Relaxed structures: La2TaAsO8

In La2TaAsO8, a fraction x of the La atoms was replaced by Lu. Every composition used one cell of 12 atoms with 2 of these sites, and the atoms and the lattice relaxed.

La2TaAsO8 (Cm), unstable to distortion according to a learned potential, relaxed in revPBE (SIESTA):
{"group": "Cm", "cell": {"a": 14.39, "b": 3.952, "c": 5.717, "beta": 93.28}, "sites": [["As", "2a", 0.4113, 0, 0.78], ["La", "2a", 0.1692, 0, 0.8394], ["La", "2a", 0.3493, 0.5, 0.3229], ["O", "2a", 0.0268, 0.5, 0.9251], ["O", "2a", 0.0781, 0, 0.2544], ["O", "2a", 0.1607, 0.5, 0.5686], ["O", "2a", 0.1965, 0.5, 0.0946], ["O", "2a", 0.3044, 0, 0.579], ["O", "2a", 0.34, 0, 0.0339], ["O", "2a", 0.4137, 0.5, 0.733], ["O", "2a", 0.4656, 0, 0.4435], ["Ta", "2a", 0.0845, 0.5, 0.2925]]}

LaLuTaAsO8 (Cm), unstable to distortion according to a learned potential, relaxed in revPBE (SIESTA):
{"group": "Cm", "cell": {"a": 14.859, "b": 3.907, "c": 5.424, "beta": 91.88}, "sites": [["As", "2a", 0.4124, 0, 0.7676], ["La", "2a", 0.3505, 0.5, 0.2991], ["Lu", "2a", 0.1947, 0, 0.8325], ["O", "2a", 0.0118, 0.5, 0.9592], ["O", "2a", 0.0902, 0, 0.2557], ["O", "2a", 0.1552, 0.5, 0.5945], ["O", "2a", 0.1973, 0.5, 0.0779], ["O", "2a", 0.3033, 0, 0.5616], ["O", "2a", 0.3315, 0, 0.0268], ["O", "2a", 0.3976, 0.5, 0.7509], ["O", "2a", 0.4662, 0, 0.4526], ["Ta", "2a", 0.0894, 0.5, 0.2884]]}

Lu2TaAsO8 (Cm), unstable to distortion according to a learned potential, relaxed in revPBE (SIESTA):
{"group": "Cm", "cell": {"a": 14.901, "b": 3.796, "c": 5.326, "beta": 93.43}, "sites": [["As", "2a", 0.4123, 0, 0.7646], ["Lu", "2a", 0.1969, 0, 0.8509], ["Lu", "2a", 0.3389, 0.5, 0.3126], ["O", "2a", 0.0146, 0.5, 0.9489], ["O", "2a", 0.0969, 0, 0.2348], ["O", "2a", 0.1506, 0.5, 0.6123], ["O", "2a", 0.2049, 0.5, 0.1038], ["O", "2a", 0.3007, 0, 0.5483], ["O", "2a", 0.3381, 0, 0.0363], ["O", "2a", 0.3962, 0.5, 0.7197], ["O", "2a", 0.4643, 0, 0.4394], ["Ta", "2a", 0.0856, 0.5, 0.2953]]}
